Crystal record: LaAu4Sb (F-43m)

LaAu4Sb was built from SrAu4Sb (F-43m) by replacing Sr by La.

How was it computed?
Our DFT code relaxed the cell in PBEsol, with our DFT code's soft PAW datasets, plane waves to 420 eV, Gaussian smearing of 0.1 eV. A copy was also relaxed with the hybrid HSE06 (our DFT code).

Computing times, on virtual CPUs of a shared AMD EPYC server
Method | k-points | One run
PBEsol (our DFT code) | 9×9×9 | 25 s on 1 CPU
r2SCAN (our DFT code) | 9×9×9 | 28 s on 1 CPU
mBEEF (VASP) | 9×9×9 | not given
HSE06 (our DFT code) | 7×7×7 | 44 s on 6 CPUs
One run is the wall time to compute the 6-atom cell from scratch, at fixed geometry with those k-points, plus any analysis of its bands, orbitals and charges, which differs between methods.

The plasma energy is the unscreened one, from the bands' slopes on the Fermi surface, which was sampled on a fine grid of its own, and not on the k-mesh. It is not the plasmon's energy, which is shifted by transitions between bands. Among metals that have been measured, Drude fits to optical data mostly come within 10% of such values for simple and noble metals. They are up to about 40% lower for transition metals and their compounds, and lower still for strongly correlated ones. Spin-orbit coupling can matter with Au: in tests on metals with 5d elements, it lowered the plasma energy by 5% typically and 17% at most. The product ρλ of resistivity and mean free path follows from the Fermi surface alone, which was sampled on a fine grid of its own, and not on the k-mesh. It assumes one mean free path λ for all electrons, and gives neither ρ nor λ by itself. The smaller it is, the less resistivity a thin film's or wire's surfaces add. As a guide to real films it is rough: among metals that have been measured, fits to resistivity against thickness match it for some, and are larger for most, at times tenfold. Spin-orbit coupling can matter with Au: in tests on W and Pt, it raised ρλ by 10 to 25%. HSE06 tends to make a metal's bands too wide and its moments too large, so a GGA is often nearer to measurement.

Where are the atoms?
The crystal is cubic (F-43m). Its primitive cell in extended XYZ format, in Å:
6
Lattice="0 3.9791 3.9791 3.9791 0 3.9791 3.9791 3.9791 0" pbc="T T T"
La 0 0 0
Sb 5.969 5.969 5.969
Au 4.973 2.985 4.973
Au 4.973 4.973 2.985
Au 2.985 2.985 2.985
Au 2.985 4.973 4.973

What is known of its stability?
At 0 K, PBEsol finds an imaginary vibration in a supercell of 48 atoms, which may only come from too few k-points, though r2SCAN in our DFT code finds no imaginary vibration at the zone centre.

What does the calculation predict?
Property | Method and value
Formation energy (eV/atom) | PBEsol gives −0.477, HSE06 gives −0.490
Volume per atom (Å³) | PBEsol gives 21.00, HSE06 gives 21.72
Drude plasma energy (mean over directions), in eV | PBEsol gives 1.90
Resistivity times mean free path, ρλ (mean over directions), in 10⁻¹⁶ Ω m² | PBEsol gives 49.5

It has no band gap in PBEsol, and the states at the Fermi level are mainly Sb p, La d and Au s. It has none in HSE06 either.